Relaxed structures: AgCl

In AgCl, a fraction x of the Ag atoms was replaced by K. Every composition used one cell of 8 atoms with 4 of these sites, and the atoms and the lattice relaxed.

AgCl (Fm-3m), relaxed in PBE (Quantum ESPRESSO):
{"group": "Fm-3m", "cell": {"a": 5.587}, "sites": [["Ag", "4a", 0, 0, 0], ["Cl", "4b", 0, 0, 0.5]]}

AgCl (Fm-3m), relaxed in PBE+D4 (CP2K):
{"group": "Fm-3m", "cell": {"a": 5.542}, "sites": [["Ag", "4a", 0, 0, 0], ["Cl", "4b", 0, 0, 0.5]]}

KAg3Cl4 (Pm-3m), unstable to distortion according to a learned potential, relaxed in PBE (Quantum ESPRESSO):
{"group": "Pm-3m", "cell": {"a": 5.761}, "sites": [["Ag", "3c", 0, 0.5, 0.5], ["Cl", "1b", 0.5, 0.5, 0.5], ["Cl", "3d", 0, 0, 0.5], ["K", "1a", 0, 0, 0]]}

KAg3Cl4 (Pm-3m), unstable to distortion according to a learned potential, relaxed in PBE+D4 (CP2K):
{"group": "Pm-3m", "cell": {"a": 5.715}, "sites": [["Ag", "3c", 0, 0.5, 0.5], ["Cl", "1b", 0.5, 0.5, 0.5], ["Cl", "3d", 0, 0, 0.5], ["K", "1a", 0, 0, 0]]}

KAgCl2 (P4/mmm), relaxed in PBEsol (VASP):
{"group": "P4/mmm", "cell": {"a": 4.117, "c": 5.783}, "sites": [["Ag", "1d", 0.5, 0.5, 0.5], ["Cl", "1b", 0, 0, 0.5], ["Cl", "1c", 0.5, 0.5, 0], ["K", "1a", 0, 0, 0]]}

KAgCl2 (P4/mmm), relaxed in PBE (Quantum ESPRESSO):
{"group": "P4/mmm", "cell": {"a": 4.22, "c": 5.928}, "sites": [["Ag", "1d", 0.5, 0.5, 0.5], ["Cl", "1b", 0, 0, 0.5], ["Cl", "1c", 0.5, 0.5, 0], ["K", "1a", 0, 0, 0]]}

KAgCl2 (P4/mmm), relaxed in PBE+D4 (CP2K):
{"group": "P4/mmm", "cell": {"a": 4.186, "c": 5.887}, "sites": [["Ag", "1d", 0.5, 0.5, 0.5], ["Cl", "1b", 0, 0, 0.5], ["Cl", "1c", 0.5, 0.5, 0], ["K", "1a", 0, 0, 0]]}

K3AgCl4 (Pm-3m), unstable to distortion according to a learned potential, relaxed in PBE (Quantum ESPRESSO):
{"group": "Pm-3m", "cell": {"a": 6.159}, "sites": [["Ag", "1b", 0.5, 0.5, 0.5], ["Cl", "1a", 0, 0, 0], ["Cl", "3c", 0, 0.5, 0.5], ["K", "3d", 0, 0, 0.5]]}

K3AgCl4 (Pm-3m), unstable to distortion according to a learned potential, relaxed in PBE+D4 (CP2K):
{"group": "Pm-3m", "cell": {"a": 6.117}, "sites": [["Ag", "1b", 0.5, 0.5, 0.5], ["Cl", "1a", 0, 0, 0], ["Cl", "3c", 0, 0.5, 0.5], ["K", "3d", 0, 0, 0.5]]}

KCl (Fm-3m), relaxed in PBE+D4 (CP2K):
{"group": "Fm-3m", "cell": {"a": 6.33}, "sites": [["Cl", "4b", 0, 0, 0.5], ["K", "4a", 0, 0, 0]]}
